Relaxed structures: PdCd

In PdCd, every Cd atom was replaced by Mg, Ti or Hg. Each began in the structure of PdCd, and the atoms and the lattice relaxed within its symmetry.

PdCd (P4/mmm), relaxed in PBEsol (VASP):
{"group": "P4/mmm", "cell": {"a": 3.003, "c": 3.673}, "sites": [["Cd", "1a", 0, 0, 0], ["Pd", "1d", 0.5, 0.5, 0.5]]}

PdMg (P4/mmm), relaxed in PBEsol (VASP):
{"group": "P4/mmm", "cell": {"a": 3.015, "c": 3.411}, "sites": [["Mg", "1a", 0, 0, 0], ["Pd", "1d", 0.5, 0.5, 0.5]]}

PdTi (P4/mmm), relaxed in PBEsol (VASP):
{"group": "P4/mmm", "cell": {"a": 2.787, "c": 3.843}, "sites": [["Pd", "1d", 0.5, 0.5, 0.5], ["Ti", "1a", 0, 0, 0]]}

PdTi (P4/mmm), relaxed in AM05 (SIESTA):
{"group": "P4/mmm", "cell": {"a": 2.799, "c": 3.81}, "sites": [["Pd", "1d", 0.5, 0.5, 0.5], ["Ti", "1a", 0, 0, 0]]}

PdHg (P4/mmm), relaxed in AM05 (SIESTA):
{"group": "P4/mmm", "cell": {"a": 3.027, "c": 3.667}, "sites": [["Hg", "1a", 0, 0, 0], ["Pd", "1d", 0.5, 0.5, 0.5]]}

PdTi (P4/mmm), held on the lattice of PdCd, spin-polarized, relaxed in PBEsol (VASP):
{"group": "P4/mmm", "cell": {"a": 3.003, "c": 3.673}, "sites": [["Pd", "1d", 0.5, 0.5, 0.5], ["Ti", "1a", 0, 0, 0]]}

PdTi (P4/mmm), held on the lattice of PdCd, spin-polarized, relaxed in AM05 (SIESTA):
{"group": "P4/mmm", "cell": {"a": 3.006, "c": 3.642}, "sites": [["Pd", "1d", 0.5, 0.5, 0.5], ["Ti", "1a", 0, 0, 0]]}
